Relaxed structures: CoFe

Films of CoFe with (11-20) faces were cut to different thicknesses. Each has the bulk's composition, and bare surfaces. Indices refer to the conventional cell of the ordered crystal (R-3m). On the cubic axes of the simpler crystal in which Fe and Co aren't told apart, (11-20) is of the type {110}. The in-plane lattice was held at the bulk's, and all atoms relaxed.

The (11-20) surface of CoFe (R-3m), 3.7 Å film, spin-polarized, relaxed in PBEsol (Quantum ESPRESSO):
6
Lattice="4.2814 -0.0013 0 -1.4518 4.0688 0 0 0 15.4994" pbc="T T F"
Fe 2.141 -0.001 6.56
Co -0.726 2.034 6.638
Co 0 0 7.75
Fe 1.415 2.034 7.75
Fe 2.141 -0.001 8.94
Co -0.726 2.034 8.862

The (11-20) surface of CoFe (R-3m), 5.0 Å film, spin-polarized, relaxed in PBEsol (Quantum ESPRESSO):
8
Lattice="4.2814 -0.0013 0 -1.4518 4.0688 0 0 0 16.7491" pbc="T T F"
Fe 2.141 -0.001 6.526
Co -0.726 2.034 6.695
Co 0 0 7.689
Fe 1.415 2.034 7.732
Fe 2.141 -0.001 9.017
Co -0.726 2.034 9.061
Co 0 0 10.054
Fe 1.415 2.034 10.223

The (11-20) surface of CoFe (R-3m), 6.2 Å film, spin-polarized, relaxed in PBEsol (Quantum ESPRESSO):
10
Lattice="4.2814 -0.0013 0 -1.4518 4.0688 0 0 0 17.9989" pbc="T T F"
Fe 2.141 -0.001 6.518
Co -0.726 2.034 6.666
Co 0 0 7.722
Fe 1.415 2.034 7.722
Fe 2.141 -0.001 8.999
Co -0.726 2.034 8.999
Co 0 0 10.277
Fe 1.415 2.034 10.277
Co -0.726 2.034 11.333
Fe 2.141 -0.001 11.481

The (11-20) surface of CoFe (R-3m), 7.5 Å film, spin-polarized, relaxed in PBEsol (Quantum ESPRESSO):
12
Lattice="4.2814 -0.0013 0 -1.4518 4.0688 0 0 0 19.2486" pbc="T T F"
Fe 2.141 -0.001 6.499
Co -0.726 2.034 6.701
Co 0 0 7.696
Fe 1.415 2.034 7.719
Fe 2.141 -0.001 8.98
Co -0.726 2.034 9.037
Co 0 0 10.212
Fe 1.415 2.034 10.269
Fe 2.141 -0.001 11.53
Co -0.726 2.034 11.552
Co 0 0 12.548
Fe 1.415 2.034 12.75
